Relaxed structures: FeSe

In FeSe, the spins of the Fe atoms were started parallel, alternating in sign from one plane of Fe to the next, or absent. The atoms, the lattice and the sizes of the moments relaxed in each state.

FeSe (P63/mmc), spins ferromagnetic, relaxed in PBEsol (VASP):
{"group": "P6_3/mmc", "cell": {"a": 3.72, "c": 4.888}, "sites": [["Fe", "2a", 0, 0, 0], ["Se", "2c", "1/3", "2/3", 0.25]]}

FeSe (P63/mmc), spins alternating (0001) planes, relaxed in PBEsol (VASP):
{"group": "P6_3/mmc", "cell": {"a": 3.516, "c": 5.142}, "sites": [["Fe", "2a", 0, 0, 0], ["Se", "2c", "1/3", "2/3", 0.25]]}

FeSe (started in P63/mmc), spins alternating (10-10) planes, relaxed in PBEsol (VASP):
{"group": "Cmcm", "cell": {"a": 3.756, "b": 6.488, "c": 4.948}, "sites": [["Fe", "4a", 0, 0, 0], ["Se", "4c", 0, 0.3306, 0.75]]}

FeSe (P63/mmc), no spin, relaxed in PBEsol (VASP):
{"group": "P6_3/mmc", "cell": {"a": 3.516, "c": 5.142}, "sites": [["Fe", "2a", 0, 0, 0], ["Se", "2c", "1/3", "2/3", 0.25]]}
